Magnetic moments of HoSmCr8Si2 (P6/mmm)

The starting structure is that of HoCo4B (P6/mmm), with the Ho on one of its sites replaced by Sm, Co replaced by Cr, and B replaced by Si.

VASP relaxed the atoms and the lattice in PBE, with PBE PAW potentials (Si, Cr_pv, Sm_3, Ho_3), a 520 eV cutoff, Gaussian smearing of 0.1 eV and 6×6×4 k-points along the computed cell's own vectors. The spins are collinear and spin–orbit coupling is left out, so no moment has an orbital part. An atom's moment is the part within a sphere round it, so the atoms' moments needn't add up to the cell's. In a test, a search of spin orders like the one below ended with antiparallel spins for three in four known antiferromagnets, and with parallel ones for seven in eight ferromagnets.

Computing times, on virtual CPUs of a shared server
Method | k-points | Work | Runs | Total CPU time
PBE (VASP) | 6×6×4 | 1 cell of 12 atoms, relaxed | 6 | 7.9 h
A total includes any relaxation, mostly from another method's geometry, and further runs for band edges, spin states, other properties or references, whose cells and meshes can differ.

The 4f electrons of Sm are frozen in the core, as in Sm³⁺, so no computed moment includes theirs. By Hund's rules the free ion has 0.71 μB, from spin and orbit together, and a crystal's field can lower that. The 4f electrons of Ho are frozen in the core, as in Ho³⁺, so no computed moment includes theirs. By Hund's rules the free ion has 10 μB, from spin and orbit together, and a crystal's field can lower that. The PBE formation energy is against the pure elements, each relaxed by the same method, and has no fitted corrections. In a test on known compounds, such values lay typically 0.05 eV per atom from measured enthalpies, and over 0.18 in one case of ten.

Property | Method and value
Net spin moment of the 12-atom cell, without the 4f electrons of Sm and Ho | PBE gives 0.00 μB
Formation energy | PBE gives 0.038 eV/atom
Volume | PBE gives 15.03 Å³ per atom

In PBE the state given has no atom with a moment of 0.1 μB or more, and no gap or one of under 0.1 eV. Its spins started with sizes of 3 μB on Cr. The crystal was first relaxed from a start with parallel spins, and two other patterns of signs were then tried at that geometry. The first state is the one given. The nearest other had antiparallel spins that cancel, and lay within 1 meV per atom of Cr of it, above or below. So small a difference leaves the true order open. The relaxation kept the symmetry of the atoms and their starting spins. Any distortions of under 0.02 Å were then averaged out.

As the formation energy is positive, the crystal is unstable against its elements in this method.

The crystal is hexagonal (P6/mmm). Its 12-atom cell in fractional coordinates:
a, b, c = 5.176, 5.176, 7.772 Å; α, β, γ = 90°, 90°, 120°
Si 0.6667 0.3333 0
Si 0.3333 0.6667 0
Cr 0.5 0.5 0.7467
Cr 0.5 0 0.7467
Cr 0 0.5 0.7467
Cr 0.5 0.5 0.2533
Cr 0.5 0 0.2533
Cr 0 0.5 0.2533
Cr 0.6667 0.3333 0.5
Cr 0.3333 0.6667 0.5
Sm 0 0 0
Ho 0 0 0.5

Spin moments in μB, without the 4f electrons of Sm and Ho, in the same order of atoms:
PBE: 0.00 0.00 0.00 0.00 0.00 0.00 0.00 0.00 0.00 0.00 0.00 0.00